Y6AsPSe4 (C2/m)

This crystal was modelled from Y3PSe2 (P-3m1) by replacing 50% of the P by As in an ordered pattern.

Method
r2SCAN: meta-GGA DFT, gave the structure
HSE06: hybrid DFT, relaxed for itself
PBEsol: plane-wave DFT, relaxed for itself
PET-OMAD-S: machine-learned potential, relaxed for itself

Computing times, on virtual CPUs of a shared AMD EPYC server
Method | k-points | One run
r2SCAN | 8×8×8 | 2.5 min on 2 CPUs
PBEsol | 8×8×8 | 1.7 min on 2 CPUs
r2SCAN (second run) | 8×8×8 | 1.9 min on 6 CPUs
HSE06 | 8×8×8 | 2.1 min on 16 CPUs
HSE12s | 8×8×8 | 2.1 min on 16 CPUs
PET-OMAD-S | n/a | under 1 s on 1 CPU
One run is the wall time to compute the 12-atom cell from scratch, at fixed geometry with those k-points, plus any analysis of its bands, orbitals and charges, which differs between methods.

The formation energy's elemental references include orthorhombic P. HSE06 tends to make a metal's bands too wide and its moments too large, so a GGA is often nearer to measurement. The density of states is a broadened average over interpolated bands, and can be 20% or more from the value at the Fermi level itself.

Structure
The crystal is monoclinic (C2/m). Its primitive cell in fractional coordinates:
a, b, c = 4.067, 7.054, 10.797 Å; α, β, γ = 109.11°, 100.86°, 90°
As 0.75 0.75 0.5
P 0.25 0.25 0.5
Se 0.583 0.9167 0.1661
Se 0.0839 0.417 0.1679
Se 0.4161 0.083 0.8321
Se 0.917 0.5833 0.8339
Y 0 0.9992 0
Y 0.5 0.5008 0
Y 0.8267 0.1668 0.6535
Y 0.3282 0.6543 0.6563
Y 0.1718 0.8457 0.3437
Y 0.6733 0.3332 0.3465

Stability
At 0 K, r2SCAN finds no imaginary vibration at the zone centre.

Properties
Property | r2SCAN | HSE06 | PBEsol | PET-OMAD-S
Formation energy (eV/atom) | −2.028 | −1.986 | −1.835 | −1.837
Volume per atom (Å³) | 23.90 | 23.66 | 23.02 | 22.92
Bulk modulus (GPa) | n/a | n/a | 86 | 89
Density of states within 0.4 eV of E_F (states/eV per atom) | 0.40 | 0.35 | 0.40 | n/a
Shear modulus (GPa) | n/a | n/a | 48 | 39
Debye temperature from elasticity (K) | n/a | n/a | 338 | 306

It has no band gap in r2SCAN, and the states at the Fermi level are mainly Y d. It has none in HSE06 or HSE12s either.